Relaxed structures: Y4ZnSe3

In Y4ZnSe3, one Se atom in 12 (site 1 of 2) was replaced by P, S or Cl. All runs used one cell of 32 atoms, in which the atoms and the lattice relaxed.

Y4ZnSe3 (I4/mmm), relaxed in r2SCAN+D3(BJ):
{"group": "I4/mmm", "cell": {"a": 5.762, "c": 11.498}, "sites": [["Se", "2b", 0, 0, 0.5], ["Se", "4d", 0, 0.5, 0.25], ["Y", "4c", 0, 0.5, 0], ["Y", "4e", 0, 0, 0.2476], ["Zn", "2a", 0, 0, 0]]}

Y4ZnSe3 (I4/mmm), relaxed in HSE06:
{"group": "I4/mmm", "cell": {"a": 5.787, "c": 11.538}, "sites": [["Se", "2b", 0, 0, 0.5], ["Se", "4d", 0, 0.5, 0.25], ["Y", "4c", 0, 0.5, 0], ["Y", "4e", 0, 0, 0.2492], ["Zn", "2a", 0, 0, 0]]}

P substituting for Se (site 1 of 2) in Y4ZnSe3 (I4/mmm), 1 in 12, relaxed in r2SCAN:
{"group": "I4/mmm", "cell": {"a": 8.187, "c": 23.085}, "sites": [["P", "2b", 0, 0, 0.5], ["Se", "2a", 0, 0, 0], ["Se", "4d", 0, 0.5, 0.25], ["Se", "16m", 0.2495, 0.2495, 0.1252], ["Y", "4e", 0, 0, 0.1263], ["Y", "4e", 0, 0, 0.3792], ["Y", "8f", 0.25, 0.25, 0.25], ["Y", "8g", 0, 0.5, 0.124], ["Y", "8h", 0.2448, 0.2448, 0.5], ["Zn", "4c", 0, 0.5, 0], ["Zn", "4e", 0, 0, 0.2514]]}

P substituting for Se (site 1 of 2) in Y4ZnSe3 (I4/mmm), 1 in 12, relaxed in PBEsol:
{"group": "I4/mmm", "cell": {"a": 8.079, "c": 22.761}, "sites": [["P", "2b", 0, 0, 0.5], ["Se", "2a", 0, 0, 0], ["Se", "4d", 0, 0.5, 0.25], ["Se", "16m", 0.2497, 0.2497, 0.1251], ["Y", "4e", 0, 0, 0.1247], ["Y", "4e", 0, 0, 0.3802], ["Y", "8f", 0.25, 0.25, 0.25], ["Y", "8g", 0, 0.5, 0.1257], ["Y", "8h", 0.2451, 0.2451, 0.5], ["Zn", "4c", 0, 0.5, 0], ["Zn", "4e", 0, 0, 0.2514]]}

P substituting for Se (site 1 of 2) in Y4ZnSe3 (I4/mmm), 1 in 12, relaxed in r2SCAN+D3(BJ):
{"group": "I4/mmm", "cell": {"a": 8.141, "c": 22.949}, "sites": [["P", "2b", 0, 0, 0.5], ["Se", "2a", 0, 0, 0], ["Se", "4d", 0, 0.5, 0.25], ["Se", "16m", 0.2495, 0.2495, 0.1252], ["Y", "4e", 0, 0, 0.1262], ["Y", "4e", 0, 0, 0.3792], ["Y", "8f", 0.25, 0.25, 0.25], ["Y", "8g", 0, 0.5, 0.1242], ["Y", "8h", 0.245, 0.245, 0.5], ["Zn", "4c", 0, 0.5, 0], ["Zn", "4e", 0, 0, 0.2514]]}

P substituting for Se (site 1 of 2) in Y4ZnSe3 (I4/mmm), 1 in 12, relaxed in HSE06:
{"group": "I4/mmm", "cell": {"a": 8.177, "c": 23.028}, "sites": [["P", "2b", 0, 0, 0.5], ["Se", "2a", 0, 0, 0], ["Se", "4d", 0, 0.5, 0.25], ["Se", "16m", 0.2495, 0.2495, 0.1252], ["Y", "4e", 0, 0, 0.1254], ["Y", "4e", 0, 0, 0.3801], ["Y", "8f", 0.25, 0.25, 0.25], ["Y", "8g", 0, 0.5, 0.1251], ["Y", "8h", 0.2449, 0.2449, 0.5], ["Zn", "4c", 0, 0.5, 0], ["Zn", "4e", 0, 0, 0.2515]]}

S substituting for Se (site 1 of 2) in Y4ZnSe3 (I4/mmm), 1 in 12, relaxed in r2SCAN:
{"group": "I4/mmm", "cell": {"a": 8.174, "c": 23.066}, "sites": [["S", "2b", 0, 0, 0.5], ["Se", "2a", 0, 0, 0], ["Se", "4d", 0, 0.5, 0.25], ["Se", "16m", 0.25, 0.25, 0.3751], ["Y", "4e", 0, 0, 0.1263], ["Y", "4e", 0, 0, 0.3768], ["Y", "8f", 0.25, 0.25, 0.25], ["Y", "8g", 0, 0.5, 0.1236], ["Y", "8h", 0.2459, 0.2459, 0.5], ["Zn", "4c", 0, 0.5, 0], ["Zn", "4e", 0, 0, 0.2509]]}

S substituting for Se (site 1 of 2) in Y4ZnSe3 (I4/mmm), 1 in 12, relaxed in PBEsol:
{"group": "I4/mmm", "cell": {"a": 8.068, "c": 22.721}, "sites": [["S", "2b", 0, 0, 0.5], ["Se", "2a", 0, 0, 0], ["Se", "4d", 0, 0.5, 0.25], ["Se", "16m", 0.25, 0.25, 0.3751], ["Y", "4e", 0, 0, 0.1246], ["Y", "4e", 0, 0, 0.379], ["Y", "8f", 0.25, 0.25, 0.25], ["Y", "8g", 0, 0.5, 0.1253], ["Y", "8h", 0.2454, 0.2454, 0.5], ["Zn", "4c", 0, 0.5, 0], ["Zn", "4e", 0, 0, 0.2511]]}

S substituting for Se (site 1 of 2) in Y4ZnSe3 (I4/mmm), 1 in 12, relaxed in r2SCAN+D3(BJ):
{"group": "I4/mmm", "cell": {"a": 8.129, "c": 22.926}, "sites": [["S", "2b", 0, 0, 0.5], ["Se", "2a", 0, 0, 0], ["Se", "4d", 0, 0.5, 0.25], ["Se", "16m", 0.25, 0.25, 0.3751], ["Y", "4e", 0, 0, 0.1261], ["Y", "4e", 0, 0, 0.377], ["Y", "8f", 0.25, 0.25, 0.25], ["Y", "8g", 0, 0.5, 0.1238], ["Y", "8h", 0.2459, 0.2459, 0.5], ["Zn", "4c", 0, 0.5, 0], ["Zn", "4e", 0, 0, 0.251]]}

S substituting for Se (site 1 of 2) in Y4ZnSe3 (I4/mmm), 1 in 12, relaxed in HSE06:
{"group": "I4/mmm", "cell": {"a": 8.164, "c": 23.002}, "sites": [["S", "2b", 0, 0, 0.5], ["Se", "2a", 0, 0, 0], ["Se", "4d", 0, 0.5, 0.25], ["Se", "16m", 0.25, 0.25, 0.3751], ["Y", "4e", 0, 0, 0.1253], ["Y", "4e", 0, 0, 0.378], ["Y", "8f", 0.25, 0.25, 0.25], ["Y", "8g", 0, 0.5, 0.1246], ["Y", "8h", 0.2458, 0.2458, 0.5], ["Zn", "4c", 0, 0.5, 0], ["Zn", "4e", 0, 0, 0.251]]}

Cl substituting for Se (site 1 of 2) in Y4ZnSe3 (I4/mmm), 1 in 12, relaxed in r2SCAN:
{"group": "I4/mmm", "cell": {"a": 8.179, "c": 23.15}, "sites": [["Cl", "2b", 0, 0, 0.5], ["Se", "2a", 0, 0, 0], ["Se", "4d", 0, 0.5, 0.25], ["Se", "16m", 0.2491, 0.2491, 0.3754], ["Y", "4e", 0, 0, 0.1262], ["Y", "4e", 0, 0, 0.3703], ["Y", "8f", 0.25, 0.25, 0.25], ["Y", "8g", 0, 0.5, 0.123], ["Y", "8h", 0.2472, 0.2472, 0], ["Zn", "4c", 0, 0.5, 0], ["Zn", "4e", 0, 0, 0.249]]}

Cl substituting for Se (site 1 of 2) in Y4ZnSe3 (I4/mmm), 1 in 12, relaxed in PBEsol:
{"group": "I4/mmm", "cell": {"a": 8.073, "c": 22.756}, "sites": [["Cl", "2b", 0, 0, 0.5], ["Se", "2a", 0, 0, 0], ["Se", "4d", 0, 0.5, 0.25], ["Se", "16m", 0.2495, 0.2495, 0.3752], ["Y", "4e", 0, 0, 0.1246], ["Y", "4e", 0, 0, 0.3739], ["Y", "8f", 0.25, 0.25, 0.25], ["Y", "8g", 0, 0.5, 0.1249], ["Y", "8h", 0.2482, 0.2482, 0], ["Zn", "4c", 0, 0.5, 0], ["Zn", "4e", 0, 0, 0.2497]]}

Cl substituting for Se (site 1 of 2) in Y4ZnSe3 (I4/mmm), 1 in 12, relaxed in r2SCAN+D3(BJ):
{"group": "I4/mmm", "cell": {"a": 8.133, "c": 22.999}, "sites": [["Cl", "2b", 0, 0, 0.5], ["Se", "2a", 0, 0, 0], ["Se", "4d", 0, 0.5, 0.25], ["Se", "16m", 0.2492, 0.2492, 0.3753], ["Y", "4e", 0, 0, 0.126], ["Y", "4e", 0, 0, 0.371], ["Y", "8f", 0.25, 0.25, 0.25], ["Y", "8g", 0, 0.5, 0.1232], ["Y", "8h", 0.2476, 0.2476, 0], ["Zn", "4c", 0, 0.5, 0], ["Zn", "4e", 0, 0, 0.2492]]}

Cl substituting for Se (site 1 of 2) in Y4ZnSe3 (I4/mmm), 1 in 12, relaxed in HSE06:
{"group": "I4/mmm", "cell": {"a": 8.17, "c": 23.091}, "sites": [["Cl", "2b", 0, 0, 0.5], ["Se", "2a", 0, 0, 0], ["Se", "4d", 0, 0.5, 0.25], ["Se", "16m", 0.2492, 0.2492, 0.3754], ["Y", "4e", 0, 0, 0.1253], ["Y", "4e", 0, 0, 0.3713], ["Y", "8f", 0.25, 0.25, 0.25], ["Y", "8g", 0, 0.5, 0.1239], ["Y", "8h", 0.2469, 0.2469, 0], ["Zn", "4c", 0, 0.5, 0], ["Zn", "4e", 0, 0, 0.249]]}
